Computed properties of CoAuAl3 (P3m1)

The starting structure is that of Al3Ni2 (P-3m1), with Ni replaced by equal parts of Co and Au in one ordered arrangement.

LDA: plane-wave DFT (GPAW), gave the structure
PET-OMat-S: machine-learned potential, relaxed for itself

Computing times, on virtual CPUs of a shared server
Method | k-points | One run
LDA (GPAW) | 10×10×7 | 2.1 min on 2 CPUs
PET-OMat-S | n/a | under 1 s on 1 CPU
One run is the wall time to compute the 5-atom cell from scratch, at fixed geometry with those k-points, plus any analysis of its bands, orbitals and charges, which differs between methods.

The density of states is a broadened average over interpolated bands, and can be 20% or more from the value at the Fermi level itself. The properties listed below are for a state with no moment on Co.

Property | Method and value
Formation energy (eV/atom) | LDA gives −0.538, PET-OMat-S gives −0.456
Volume per atom (Å³) | LDA gives 14.72, PET-OMat-S gives 15.50
Bulk modulus (GPa) | PET-OMat-S gives 123
Density of states at E_F (states/eV per atom) | LDA gives 0.23

It has no band gap in LDA. The force field EAM disagrees on the volume per atom, giving 16.94 Å³.

At 0 K, PET-OMat-S finds no imaginary vibration in a supercell of 40 atoms.

{"space_group": "P3m1 (No. 156)", "abc_angstrom": [4.091, 4.091, 5.078], "angles": [90, 90, 120], "sites": [["Al", "1a", 0, 0, 0.93], ["Al", "1b", 0.3333, 0.6667, 0.6644], ["Al", "1c", 0.6667, 0.3333, 0.3807], ["Co", "1c", 0.6667, 0.3333, 0.8554], ["Au", "1b", 0.3333, 0.6667, 0.1696]]}